Er2Ta3Mn2Co12 (R-3m)

The starting structure is that of Y2Mn5Co12 (R-3m), with Y replaced by Er, and the Mn on one of its sites replaced by Ta.

VASP relaxed the atoms and the lattice in PBE, with PBE PAW potentials (Mn_pv, Co, Er_3, Ta_pv), a 520 eV cutoff, Gaussian smearing of 0.1 eV and 4×4×4 k-points along the computed cell's own vectors. The spins are collinear and spin–orbit coupling is left out, so no moment has an orbital part. An atom's moment is the part within a sphere round it, so the atoms' moments needn't add up to the cell's. In a test, such moments on V to Ni lay typically 0.2 to 0.4 μB from measured ordered moments. In a test, a search of spin orders like the one below ended with antiparallel spins for three in four known antiferromagnets, and with parallel ones for seven in eight ferromagnets.

Computing times, on virtual CPUs of a shared Intel Xeon server
Method | k-points | Work | Runs | Total CPU time
PBE (VASP) | 4×4×4 | 1 cell of 19 atoms, relaxed | 5 | 3.3 h
A total includes any relaxation, mostly from another method's geometry, and further runs for band edges, spin states, other properties or references, whose cells and meshes can differ.

The 4f electrons of Er are frozen in the core, as in Er³⁺, so no computed moment includes theirs. By Hund's rules the free ion has 9 μB, from spin and orbit together, and a crystal's field can lower that. The PBE formation energy is against the pure elements, each relaxed by the same method, and has no fitted corrections. In a test on known compounds, such values lay typically 0.05 eV per atom from measured enthalpies, and over 0.18 in one case of ten. It doesn't show whether the crystal is stable against other compounds.

The crystal is trigonal, R-3m (No. 166, hexagonal axes), with a = 8.555 Å, c = 12.601 Å. These and the sites are of the conventional cell, and the computed one has 19 atoms.

Element | Site | Position | Spin moment in PBE, without the 4f electrons of Er (μB)
Mn | 6c | 0, 0, 0.0923 | 2.30
Co | 18f | 0, 0.2917, 0 | 1.02
Co | 18h | 0.0095, 0.5047, 0.1560 | 1.21
Er | 6c | 0, 0, 0.3491 | −0.22
Ta | 9d | 0, 1/2, 1/2 | −0.29

Property | Method and value
Net spin moment of the 19-atom cell, without the 4f electrons of Er | PBE gives 16.37 μB
Formation energy | PBE gives −0.036 eV/atom
Volume | PBE gives 14.01 Å³ per atom

In PBE the state given has parallel spins, and no gap or one of under 0.1 eV. Its spins started with sizes of 4 μB on Mn and 2.5 μB on Co. The crystal was first relaxed from a start with parallel spins, and two other patterns of signs were then tried at that geometry. The first state is the one given. The nearest other had antiparallel spins that cancel, and lay 59 meV per atom of Co or Mn above it. An order that wasn't tried may lie lower. The relaxation kept the symmetry of the atoms and their starting spins. Any distortions of under 0.02 Å were then averaged out.